Trigonal Eu10Ru6Zn3Al from first principles

The starting structure is that of Ce5Ru3Al2 (R3), with Ce replaced by Eu, and the Al on one of its sites replaced by Zn.

VASP relaxed the atoms and the lattice in PBE+U, with PBE PAW potentials (Al, Zn, Ru_pv, Eu), a 520 eV cutoff, Gaussian smearing of 0.1 eV, U = 6 eV on Eu f and 4×4×4 k-points along the computed cell's own vectors. The spins are collinear and spin–orbit coupling is left out, so no moment has an orbital part. An atom's moment is the part within a sphere round it, so the atoms' moments needn't add up to the cell's. In a test, a search of spin orders like the one below ended with antiparallel spins for three in four known antiferromagnets, and with parallel ones for seven in eight ferromagnets.

Computing times, on virtual CPUs of a shared Intel Xeon server
Method | k-points | Work | Runs | Total CPU time
PBE+U (VASP) | 4×4×4 | 1 cell of 20 atoms, relaxed | 5 | 180 h
A total includes any relaxation, mostly from another method's geometry, and further runs for band edges, spin states, other properties or references, whose cells and meshes can differ.

The PBE+U formation energy is against the pure elements, each relaxed by the same method, and has no fitted corrections. In a test on known compounds, such values lay typically 0.05 eV per atom from measured enthalpies, and over 0.18 in one case of ten.

The crystal is trigonal, R3 (No. 146, hexagonal axes), with a = 14.137 Å, c = 8.732 Å. These and the sites are of the conventional cell, and the computed one has 20 atoms.

Element | Site | Position | Spin moment in PBE+U (μB)
Al | 3a | 0, 0, 0.9936 | 0.01
Zn | 9b | 0.1952, 0.3038, 0.2113 | 0.01
Ru | 9b | 0.0444, 0.1967, 0.0014 | −0.40
Ru | 9b | 0.1759, 0.2133, 0.4801 | −0.48
Eu | 9b | 0.1864, 0.0650, 0.2809 | 6.72
Eu | 9b | 0.4056, 0.0967, 0.0051 | 6.79
Eu | 9b | 0.6471, 0.1019, 0.2011 | 6.72
Eu | 3a | 0, 0, 0.6170 | 6.78

Net spin moment of the 20-atom cell: PBE+U gives 69.84 μB
Formation energy: PBE+U gives 0.097 eV/atom
Volume: PBE+U gives 25.19 Å³ per atom

In PBE+U the state given has antiparallel spins that don't cancel, and no gap or one of under 0.1 eV. Its spins started with sizes of 7 μB on Eu. The crystal was first relaxed from a start with parallel spins, and one other pattern of signs was then tried at that geometry. The first state is the one given. The other had antiparallel spins that don't cancel, with a net moment of 12.65 μB for this cell, and lay 23 meV per atom of Eu above it. An order that wasn't tried may lie lower. The relaxation kept the symmetry of the atoms and their starting spins. Any distortions of under 0.02 Å were then averaged out.

As the formation energy is positive, the crystal is unstable against its elements in this method.